Monoclinic PtTa2P3F3 from first principles

This crystal was modelled from PdTa2P3F3 (Cm; itself made from Ta2PdS6 by substitution) by replacing Pd by Pt.

Method
Structure relaxed by PBE+D3(BJ) in a DFT program. Also run on that structure: the hybrid HSEsol. Relaxed separately: r2SCAN+rVV10.

Computing times, on virtual CPUs of a shared Intel Xeon (Granite Rapids) server
Method | k-points | One run
PBE+D3(BJ) | 13×13×4 | 3.3 min on 2 CPUs
r2SCAN+rVV10 | 13×13×4 | 3.6 min on 2 CPUs
HSEsol | 7×7×2 | 4.3 min on 4 CPUs
One run is the wall time to compute the 9-atom cell from scratch, at fixed geometry with those k-points, plus any analysis of its bands, orbitals and charges, which differs between methods.

A machine-learned potential finds that this structure, once disturbed, distorts and gains at least 38 meV per atom. The HSEsol k-mesh misses a band edge, which was reached by a step of 0.15 eV along the PBE+D3(BJ) bands. Spin-orbit coupling is left out of the properties listed below, though the crystal holds Pt. The formation energy's elemental references include orthorhombic P. In PBE+D3(BJ), the conduction edge lies off the points of symmetry and was only roughly located, which at times puts the electron mass 10% or more off.

Structure
The crystal is monoclinic (Cm). Its primitive cell in fractional coordinates:
a, b, c = 6.362, 6.362, 9.358 Å; α, β, γ = 114.42°, 114.42°, 24.91°
F 0.0118 0.0118 0.324
F 0.689 0.689 0.5876
F 0.7879 0.7879 0.8666
P 0.2953 0.2953 0.4057
P 0.9933 0.9933 0.7085
P 0.2487 0.2487 0.1491
Pt 0.0388 0.0388 0.9811
Ta 0.6076 0.6076 0.2565
Ta 0.3278 0.3278 0.7211

Properties
Property | PBE+D3(BJ) | HSEsol | r2SCAN+rVV10
Band gap (eV) | 0.48 | 0.81 | 0.56
Formation energy (eV/atom) | −1.165 | n/a | −1.331
Volume per atom (Å³) | 16.06 | n/a | 16.12
Harmonic-mean electron mass (m_e) | 0.523 | n/a | 0.540

In PBE+D3(BJ) the gap is indirect.